Computed properties of GaAl3P2Sb2 (Cm)

The starting structure is that of AlP (F-43m), with 1/4 of the Al replaced by Ga and 1/2 of the P replaced by Sb in one ordered arrangement.

The geometry is from r2SCAN (500 eV cutoff) under symmetry constraints. Values from the hybrid HSE06 and PBEsol follow a separate relaxation.

Computing times, on virtual CPUs of a shared AMD EPYC server
Method | k-points | One run
r2SCAN | 10×10×6 | 3.4 min on 1 CPU
PBEsol | 10×10×6 | 2.1 min on 1 CPU
r2SCAN+SOC | 10×10×6 | 2.3 min on 4 CPUs
HSE06 | 10×10×6 | 77 s on 12 CPUs
HSEsol+SOC | 10×10×6 | 7.4 min on 16 CPUs
One run is the wall time to compute the 8-atom cell from scratch, at fixed geometry with those k-points, plus any analysis of its bands, orbitals and charges, which differs between methods.

Spin-orbit coupling is left out of the properties listed below, though the crystal holds Sb. The formation energy's elemental references include orthorhombic P.

data_GaAl3P2Sb2
_symmetry_space_group_name_H-M 'Cm'
_symmetry_Int_Tables_number 8
_cell_length_a 13.592
_cell_length_b 4.11
_cell_length_c 7.132
_cell_angle_alpha 90
_cell_angle_beta 100.04
_cell_angle_gamma 90
loop_
_atom_site_label
_atom_site_fract_x
_atom_site_fract_y
_atom_site_fract_z
Al1 0.9917 0 0.0233
Al2 0.5075 0 0.4813
Al3 0.7624 0 0.2741
P1 0.9416 0 0.3254
P2 0.6855 0 0.5515
Ga1 0.2382 0 0.7241
Sb1 0.4341 0 0.8037
Sb2 0.189 0 0.0667

Ga has 2 P at 2.44 and 2 Sb at 2.62 to 2.64 Å.

Property | r2SCAN | HSE06 | PBEsol
Band gap (eV) | 0.86 | 1.23 | 0.51
Formation energy (eV/atom) | −0.420 | −0.425 | −0.281
Volume per atom (Å³) | 24.52 | 24.48 | 24.30
Harmonic-mean electron mass (m_e) | 0.227 | 0.234 | 0.214
Harmonic-mean hole mass (m_e) | 0.23 | 0.23 | n/a
Highest TO phonon at Γ (cm⁻¹) | 425 | n/a | 423

In r2SCAN the gap is indirect; the valence edge is mainly Sb p.

At 0 K, r2SCAN finds no imaginary vibration at the zone centre.